Computed properties of Pt2Ag3Au3 (Fmmm)

This crystal was built from PtAg3 (Pm-3m) by replacing 50% of the Ag by Au in an ordered pattern.

r2SCAN: meta-GGA DFT (our DFT code), gave the structure
HSE06: hybrid DFT (our DFT code), relaxed for itself
PBEsol: plane-wave DFT (our DFT code), relaxed for itself
PET-OMAD-S: machine-learned potential, relaxed for itself

Computing times, on virtual CPUs of a shared AMD EPYC server
Method | k-points | One run
r2SCAN (our DFT code) | 8×8×8 | 87 s on 1 CPU
r2SCAN (VASP) | 8×8×8 | not given
PBEsol (our DFT code) | 8×8×8 | 48 s on 1 CPU
LAK (VASP) | 8×8×8 | not given
HSE06 (our DFT code) | 7×7×7 | 45 s on 8 CPUs
HSE12 (our DFT code) | 7×7×7 | 90 s on 8 CPUs
PET-OMAD-S | n/a | under 1 s on 1 CPU
One run is the wall time to compute the 8-atom cell from scratch, at fixed geometry with those k-points, plus any analysis of its bands, orbitals and charges, which differs between methods.

HSE06 tends to make a metal's bands too wide and its moments too large, so a GGA is often nearer to measurement. The density of states is a broadened average over interpolated bands, and can be 20% or more from the value at the Fermi level itself.

Orthorhombic, Fmmm (No. 69), with a = 7.984 Å, b = 8.112 Å, c = 8.276 Å
Au 4b (0, 0, 1/2), 8c (0, 1/4, 1/4)
Ag 4a (0, 0, 0), 8e (1/4, 1/4, 0)
Pt 8d (1/4, 0, 1/4)

Property | r2SCAN | HSE06 | PBEsol | PET-OMAD-S
Formation energy (eV/atom) | −0.039 | −0.041 | −0.010 | 0.000
Volume per atom (Å³) | 16.75 | 16.84 | 16.26 | 16.21
Bulk modulus (GPa) | n/a | 148 | 176 | 163
Density of states within 0.4 eV of E_F (states/eV per atom) | 0.33 | 0.26 | 0.38 | n/a
Shear modulus (GPa) | n/a | 41 | 39 | 40
Debye temperature from elasticity (K) | n/a | 210 | 203 | 207

It has no band gap in r2SCAN. It has none in HSE06 or HSE12 either.

At 0 K, r2SCAN finds no imaginary vibration at the zone centre.